Relaxed structures: BaCuSn

In BaCuSn, one Ba atom in 8 was replaced by Sr, Zr or La. All runs used one cell of 24 atoms, in which the atoms and the lattice relaxed.

BaCuSn (P4/nmm), relaxed in PBEsol (VASP):
{"group": "P4/nmm", "origin": 2, "cell": {"a": 4.679, "c": 7.563}, "sites": [["Ba", "2c", 0.25, 0.25, 0.3177], ["Cu", "2a", 0.25, 0.75, 0], ["Sn", "2c", 0.25, 0.25, 0.8281]]}

Sr substituting for Ba in BaCuSn (P4/nmm), 1 in 8, relaxed in r2SCAN (VASP):
{"group": "I4mm", "cell": {"a": 9.471, "c": 15.292}, "sites": [["Ba", "2a", 0, 0, 0.6584], ["Ba", "4b", 0, 0.5, 0.159], ["Ba", "8c", 0.2477, 0.2477, 0.3419], ["Cu", "8d", 0, 0.2487, 0.9998], ["Cu", "8d", 0, 0.2506, 0.5012], ["Sn", "2a", 0, 0, 0.4149], ["Sn", "2a", 0, 0, 0.9125], ["Sn", "4b", 0, 0.5, 0.4152], ["Sn", "8c", 0.2486, 0.2486, 0.0872], ["Sr", "2a", 0, 0, 0.1454]]}

Sr substituting for Ba in BaCuSn (P4/nmm), 1 in 8, relaxed in PBEsol (VASP):
{"group": "I4mm", "cell": {"a": 9.341, "c": 15.042}, "sites": [["Ba", "2a", 0, 0, 0.6599], ["Ba", "4b", 0, 0.5, 0.1605], ["Ba", "8c", 0.248, 0.248, 0.3404], ["Cu", "8d", 0, 0.2482, 0.9999], ["Cu", "8d", 0, 0.2495, 0.5011], ["Sn", "2a", 0, 0, 0.4132], ["Sn", "2a", 0, 0, 0.9117], ["Sn", "4b", 0, 0.5, 0.4151], ["Sn", "8c", 0.2489, 0.2489, 0.0876], ["Sr", "2a", 0, 0, 0.1483]]}

Zr substituting for Ba in BaCuSn (P4/nmm), 1 in 8, relaxed in r2SCAN (VASP):
{"group": "I4mm", "cell": {"a": 9.321, "c": 15.557}, "sites": [["Ba", "2a", 0, 0, 0.6615], ["Ba", "4b", 0, 0.5, 0.1607], ["Ba", "8c", 0.2398, 0.2398, 0.3421], ["Cu", "8d", 0, 0.2539, 0.9983], ["Cu", "8d", 0, 0.2594, 0.5073], ["Sn", "2a", 0, 0, 0.4328], ["Sn", "2a", 0, 0, 0.9034], ["Sn", "4b", 0, 0.5, 0.413], ["Sn", "8c", 0.2393, 0.2393, 0.0926], ["Zr", "2a", 0, 0, 0.0932]]}

Zr substituting for Ba in BaCuSn (P4/nmm), 1 in 8, relaxed in PBEsol (VASP):
{"group": "I4mm", "cell": {"a": 9.194, "c": 15.258}, "sites": [["Ba", "2a", 0, 0, 0.6619], ["Ba", "4b", 0, 0.5, 0.1619], ["Ba", "8c", 0.2399, 0.2399, 0.3406], ["Cu", "8d", 0, 0.2505, 0.9975], ["Cu", "8d", 0, 0.2577, 0.5078], ["Sn", "2a", 0, 0, 0.4293], ["Sn", "2a", 0, 0, 0.9023], ["Sn", "4b", 0, 0.5, 0.4131], ["Sn", "8c", 0.2396, 0.2396, 0.0936], ["Zr", "2a", 0, 0, 0.0988]]}

La substituting for Ba in BaCuSn (P4/nmm), 1 in 8, relaxed in r2SCAN (VASP):
{"group": "I4mm", "cell": {"a": 9.461, "c": 15.249}, "sites": [["Ba", "2a", 0, 0, 0.6578], ["Ba", "4b", 0, 0.5, 0.1589], ["Ba", "8c", 0.2478, 0.2478, 0.3422], ["Cu", "8d", 0, 0.2465, 0.5016], ["Cu", "8d", 0, 0.2473, 0.0007], ["La", "2a", 0, 0, 0.1355], ["Sn", "2a", 0, 0, 0.4102], ["Sn", "2a", 0, 0, 0.9098], ["Sn", "4b", 0, 0.5, 0.417], ["Sn", "8c", 0.2465, 0.2465, 0.0892]]}

La substituting for Ba in BaCuSn (P4/nmm), 1 in 8, relaxed in PBEsol (VASP):
{"group": "I4mm", "cell": {"a": 9.322, "c": 14.981}, "sites": [["Ba", "2a", 0, 0, 0.6594], ["Ba", "4b", 0, 0.5, 0.1607], ["Ba", "8c", 0.2485, 0.2485, 0.3405], ["Cu", "8d", 0, 0.243, 0.5013], ["Cu", "8d", 0, 0.2452, 0.0009], ["La", "2a", 0, 0, 0.1393], ["Sn", "2a", 0, 0, 0.4059], ["Sn", "2a", 0, 0, 0.9087], ["Sn", "4b", 0, 0.5, 0.4179], ["Sn", "8c", 0.2471, 0.2471, 0.0896]]}
